Crystal record: Na8InHg3Pb4 (P-6m2)

Na8InHg3Pb4 was derived from Na2MgPb (P63/mmc) by replacing 25% of the Mg by In in an ordered pattern, then replacing Mg by Hg.

Method
The DFT code relaxed the cell in PBE, with the DFT code's soft PAW datasets, plane waves to 420 eV, Gaussian smearing of 0.1 eV. A copy was also relaxed with the machine-learned potential SevenNet-0 and r2SCAN.

Computing times, on virtual CPUs of a shared Intel Xeon (Granite Rapids) server
Method | k-points | One run
PBE | 8×8×2 | 93 s on 1 CPU
r2SCAN | 8×8×2 | 2.1 min on 1 CPU
SevenNet-0 | n/a | under 1 s on 1 CPU
One run is the wall time to compute the 16-atom cell from scratch, at fixed geometry with those k-points, plus any analysis of its bands, orbitals and charges, which differs between methods.

The density of states is a broadened average over interpolated bands, and can be 20% or more from the value at the Fermi level itself.

Properties
Property | Method and value
Formation energy (eV/atom) | PBE gives −0.164, SevenNet-0 gives −0.179, r2SCAN gives −0.234
Volume per atom (Å³) | PBE gives 30.48, SevenNet-0 gives 30.43, r2SCAN gives 29.03
Bulk modulus (GPa) | SevenNet-0 gives 19
Density of states within 0.4 eV of E_F (states/eV per atom) | PBE gives 0.29, r2SCAN gives 0.24

It has no band gap in PBE.

Stability
At 0 K, SevenNet-0 finds it unstable, with imaginary vibration at the zone centre (down to 27i cm⁻¹).

Structure
{"space_group": "P-6m2 (No. 187)", "abc_angstrom": [5.253, 5.253, 20.408], "angles": [90, 90, 120], "sites": [["Na", "2i", 0.6667, 0.3333, 0.166], ["Na", "2i", 0.6667, 0.3333, 0.3319], ["Na", "2h", 0.3333, 0.6667, 0.0877], ["Na", "2h", 0.3333, 0.6667, 0.4174], ["In", "1a", 0, 0, 0], ["Hg", "1b", 0, 0, 0.5], ["Hg", "2g", 0, 0, 0.2286], ["Pb", "1e", 0.6667, 0.3333, 0], ["Pb", "1f", 0.6667, 0.3333, 0.5], ["Pb", "2h", 0.3333, 0.6667, 0.2522]]}